WTiTe4 (Cmm2)

This crystal was modelled from WMoTe4 (Cmm2) by replacing Mo by Ti.

Method
r2SCAN+rVV10: meta-GGA DFT (VASP), gave the structure
HSE06: hybrid DFT (VASP), at the r2SCAN+rVV10 geometry
rev-vdW-DF2: plane-wave DFT (VASP), relaxed for itself

Computing times, on virtual CPUs of a shared AMD EPYC server
Method | k-points | One run
r2SCAN+rVV10 (VASP) | 10×6×10 | 3.1 min on 8 CPUs
rev-vdW-DF2 (VASP) | 10×6×10 | 2.2 min on 6 CPUs
r2SCAN+rVV10 (VASP, second run) | 10×6×10 | 4.5 min on 4 CPUs
rMS-RPBEl (VASP) | 10×6×10 | 7.6 min on 2 CPUs
HSE06 (VASP) | 10×6×10 | 59 min on 16 CPUs
One run is the wall time to compute the 6-atom cell from scratch, at fixed geometry with those k-points, plus any analysis of its bands, orbitals and charges, which differs between methods. HSE06 (VASP) takes its exact exchange from every second k-point along each axis.

HSE06 tends to make a metal's bands too wide and its moments too large, so a GGA is often nearer to measurement. The density of states is a broadened average over interpolated bands, and can be 20% or more from the value at the Fermi level itself.

Structure
The crystal is orthorhombic (Cmm2). Its primitive cell in fractional coordinates:
a, b, c = 3.63, 6.321, 7.281 Å; α, β, γ = 90°, 75.57°, 90°
Ti 0.5 0.4784 0
Te 0.1305 0.3328 0.7389
Te 0.8695 0.3328 0.2611
Te 0.3775 0.8364 0.245
Te 0.6225 0.8364 0.755
W 0 0.0122 0

Properties
Property | Method and value
Formation energy (eV/atom) | r2SCAN+rVV10 gives −0.337, rev-vdW-DF2 gives −0.276
Volume per atom (Å³) | r2SCAN+rVV10 gives 26.97, rev-vdW-DF2 gives 26.30
Density of states at E_F (states/eV per atom) | r2SCAN+rVV10 gives 0.52, HSE06 gives 0.29, rev-vdW-DF2 gives 0.68

It has no band gap in r2SCAN+rVV10, and the states at the Fermi level are mainly W d, Te p and Ti d. It has none in HSE06 either.